Relaxed structures: La8Rh5Ag

In La8Rh5Ag, one Rh atom in 10 (site 2 of 2) was replaced by Cu, Pd or Ir. All runs used one cell of 28 atoms, in which the atoms and the lattice relaxed.

Cu substituting for Rh (site 2 of 2) in La8Rh5Ag (I-4), 1 in 10, relaxed in r2SCAN:
28
Lattice="0.0226 -0.0066 -8.9084 -9.2405 0.0259 0.0231 -0.026 9.1339 0.0066" pbc="T T T"
La -8.757 2.739 -8.231
La -0.472 6.412 -8.234
Rh -2.349 3.273 -7.812
Rh -6.903 5.816 -7.786
La -4.078 6.262 -7.351
La -5.183 2.897 -7.346
Ag -4.518 0.04 -6.575
La -1.557 0.465 -6.103
La -7.499 8.609 -5.929
Rh -8.036 2.244 -5.499
Rh -1.256 6.891 -5.535
La -1.887 4.068 -5.15
La -7.395 5.072 -5.122
Rh -4.621 4.576 -4.456
La -5.175 1.927 -3.765
La -4.158 7.286 -3.747
Cu -2.247 1.246 -3.374
Rh -6.98 7.929 -3.311
La -8.563 1.681 -2.883
La -0.548 7.452 -2.921
Ag -0.061 4.521 -2.249
La -2.986 4.067 -1.49
La -6.371 5.151 -1.498
Rh -5.847 2.341 -1.102
Rh -3.399 6.863 -1.075
La -2.777 0.472 -0.612
La -6.499 8.673 -0.619
Rh -0.035 0.014 -0.1

Cu substituting for Rh (site 2 of 2) in La8Rh5Ag (I-4), 1 in 10, relaxed in PBEsol:
28
Lattice="0.0213 -0.0045 -8.7834 -9.0616 0.023 0.0219 -0.0232 8.9665 0.0046" pbc="T T T"
La -8.547 2.721 -8.135
La -0.498 6.262 -8.142
Rh -2.286 3.222 -7.71
Rh -6.78 5.706 -7.684
La -5.097 2.871 -7.216
La -3.976 6.12 -7.216
Ag -4.447 0.034 -6.499
La -1.519 0.49 -6.04
La -7.39 8.436 -5.895
Rh -1.227 6.752 -5.452
Rh -7.891 2.225 -5.422
La -1.81 3.966 -5.055
La -7.275 5.01 -5.024
Rh -4.523 4.488 -4.389
La -5.109 1.845 -3.743
La -4.045 7.182 -3.724
Cu -2.226 1.218 -3.331
Rh -6.826 7.794 -3.274
La -8.395 1.622 -2.803
La -0.549 7.337 -2.844
Ag -0.055 4.44 -2.217
La -2.95 3.981 -1.51
La -6.219 5.063 -1.519
Rh -5.721 2.279 -1.078
Rh -3.332 6.75 -1.058
La -2.755 0.503 -0.579
La -6.339 8.476 -0.59
Rh -0.029 0.008 -0.086

Pd substituting for Rh (site 2 of 2) in La8Rh5Ag (I-4), 1 in 10, relaxed in r2SCAN:
28
Lattice="0.0113 0.0014 -8.9221 -9.2199 0.0209 0.0116 -0.0209 9.1474 -0.0015" pbc="T T T"
La -8.731 2.751 -8.241
La -0.478 6.425 -8.248
Rh -2.35 3.298 -7.823
Rh -6.883 5.825 -7.811
La -5.168 2.904 -7.384
La -4.07 6.264 -7.377
Ag -4.558 0.024 -6.635
La -1.611 0.511 -6.089
La -7.508 8.613 -5.965
Rh -1.254 6.929 -5.556
Rh -8.021 2.246 -5.523
La -1.872 4.104 -5.162
La -7.366 5.073 -5.139
Rh -4.611 4.579 -4.475
La -5.154 1.908 -3.788
La -4.146 7.305 -3.769
Pd -2.272 1.265 -3.365
Rh -6.97 7.95 -3.338
La -8.58 1.69 -2.9
La -0.548 7.454 -2.93
Ag -0.035 4.545 -2.24
La -2.953 4.056 -1.508
La -6.334 5.148 -1.517
Rh -5.845 2.337 -1.114
Rh -3.387 6.85 -1.097
La -6.484 8.681 -0.651
La -2.76 0.462 -0.623
Rh -0.028 0.009 -0.051

Pd substituting for Rh (site 2 of 2) in La8Rh5Ag (I-4), 1 in 10, relaxed in PBEsol:
28
Lattice="0.0118 0.0032 -8.7958 -9.0417 0.0225 0.0122 -0.0225 8.982 -0.0033" pbc="T T T"
La -0.508 6.276 -8.155
La -8.523 2.739 -8.146
Rh -2.286 3.253 -7.721
Rh -6.767 5.716 -7.707
La -5.084 2.881 -7.244
La -3.973 6.129 -7.239
Ag -4.476 0.025 -6.548
La -1.562 0.53 -6.029
La -7.395 8.441 -5.924
Rh -1.224 6.785 -5.473
Rh -7.871 2.228 -5.446
La -1.8 4.001 -5.065
La -7.253 5.016 -5.04
Rh -4.519 4.498 -4.406
La -5.089 1.835 -3.76
La -4.034 7.206 -3.743
Pd -2.243 1.223 -3.327
Rh -6.819 7.82 -3.3
La -0.554 7.344 -2.852
La -8.409 1.634 -2.82
Ag -0.034 4.463 -2.209
La -2.924 3.969 -1.526
La -6.188 5.072 -1.534
Rh -5.722 2.283 -1.087
Rh -3.329 6.741 -1.075
La -2.739 0.494 -0.593
La -6.331 8.491 -0.617
Rh -0.019 0.007 -0.042

Ir substituting for Rh (site 2 of 2) in La8Rh5Ag (I-4), 1 in 10, relaxed in r2SCAN:
28
Lattice="-0.0013 0.0018 -8.8983 -9.1698 -0.0047 -0.0013 0.0047 9.1676 -0.0018" pbc="T T T"
Rh -9.154 9.159 -8.888
La -8.688 2.73 -8.22
La -0.474 6.431 -8.224
Rh -2.338 3.343 -7.799
Rh -6.825 5.817 -7.805
La -5.152 2.902 -7.37
La -4.014 6.254 -7.375
Ag -4.586 9.159 -6.679
La -1.683 0.557 -5.984
La -7.49 8.608 -5.984
Rh -7.919 2.249 -5.559
Rh -1.224 6.907 -5.554
La -1.855 4.089 -5.119
La -7.319 5.07 -5.13
Rh -4.589 4.6 -4.455
La -5.059 1.845 -3.777
La -4.1 7.321 -3.774
Rh -6.927 7.936 -3.354
Ir -2.249 1.245 -3.337
La -8.613 1.69 -2.919
La -0.573 7.51 -2.929
Ag -9.164 4.603 -2.228
La -2.894 4.001 -1.54
La -6.256 5.142 -1.531
Rh -5.823 2.341 -1.088
Rh -3.348 6.806 -1.099
La -2.741 0.473 -0.675
La -6.436 8.682 -0.68

Ir substituting for Rh (site 2 of 2) in La8Rh5Ag (I-4), 1 in 10, relaxed in PBEsol:
28
Lattice="0 0.0013 -8.7761 -9.0026 -0.0011 0 0.0011 8.9951 -0.0014" pbc="T T T"
Rh -8.991 8.988 -8.77
La -8.495 2.714 -8.132
La -0.503 6.277 -8.135
Rh -2.279 3.292 -7.7
Rh -6.719 5.701 -7.704
La -5.071 2.875 -7.23
La -3.93 6.113 -7.231
Ag -4.505 8.989 -6.581
La -1.624 0.561 -5.94
La -7.382 8.432 -5.939
Rh -7.789 2.225 -5.473
Rh -1.194 6.761 -5.47
La -1.789 3.978 -5.024
La -7.219 5.011 -5.035
Rh -4.506 4.515 -4.393
La -5.006 1.785 -3.749
La -3.991 7.223 -3.743
Ir -2.223 1.209 -3.3
Rh -6.785 7.799 -3.314
La -8.437 1.633 -2.84
La -0.577 7.39 -2.849
Ag -8.999 4.514 -2.196
La -2.87 3.913 -1.555
La -6.119 5.065 -1.548
Rh -5.708 2.284 -1.067
Rh -3.303 6.698 -1.074
La -2.722 0.498 -0.636
La -6.288 8.487 -0.644
